Computed properties of BaZn2Pb3S6 (C2/m)

This crystal was modelled from CaPbS2 (R-3m) by replacing 33.3% of the Ca by Ba in an ordered pattern, then replacing Ca by Zn.

How was it computed?
We optimised the atoms and lattice with plane-wave r2SCAN in our DFT code, keeping the symmetry. We then ran the hybrid HSE06 (VASP) on the result. For comparison we relaxed it with PBEsol (our DFT code).

Computing times, on virtual CPUs of a shared AMD EPYC server
Method | k-points | One run
r2SCAN (our DFT code) | 4×4×4 | 74 s on 1 CPU
PBEsol (our DFT code) | 4×4×4 | 40 s on 1 CPU
MS0 (VASP) | 4×4×4 | not given
r2SCAN+SOC (our DFT code) | 4×4×4 | 72 s on 2 CPUs
HSE06 (VASP) | 3×3×2 | not given
RS-DDH (our DFT code) | 3×3×2 | 70 s on 1 CPU
One run is the wall time to compute the 12-atom cell from scratch, at fixed geometry with those k-points, plus any analysis of its bands, orbitals and charges, which differs between methods. One run of RS-DDH (our DFT code) leaves out the run for its permittivity.

A machine-learned potential finds that this structure, once disturbed, distorts and gains at least 58 meV per atom. Spin-orbit coupling is left out of the properties listed below, though the crystal holds Pb. The formation energy's elemental references include the S8 molecule.

Where are the atoms?
The crystal is monoclinic (C2/m). Its primitive cell in fractional coordinates:
a, b, c = 7.202, 7.324, 6.981 Å; α, β, γ = 105.02°, 82.43°, 120.57°
S 0 0.7028 0.2113
S 0.3512 0.4699 0.2343
S 0.6488 0.1187 0.2343
S 0.6488 0.5301 0.7657
S 0 0.2972 0.7887
S 0.3512 0.8813 0.7657
Ba 0 0 0
Zn 0.2525 0.6262 0
Zn 0.7475 0.3738 0
Pb 0.3618 0.1809 0.5
Pb 0.6382 0.8191 0.5
Pb 0 0.5 0.5

What does the calculation predict?
Band gap (eV): r2SCAN gives 1.20, HSE06 gives 1.57, PBEsol gives 0.68
Formation energy (eV/atom): r2SCAN gives −0.884, PBEsol gives −0.734
Volume per atom (Å³): r2SCAN gives 25.52, PBEsol gives 23.20
Harmonic-mean electron mass (m_e): PBEsol gives 0.212
Harmonic-mean hole mass (m_e): r2SCAN gives 0.58

In r2SCAN the gap is direct; the valence edge is mainly S p.

What is known of its stability?
At 0 K, r2SCAN finds it unstable, with imaginary vibration at the zone centre (down to 66i cm⁻¹).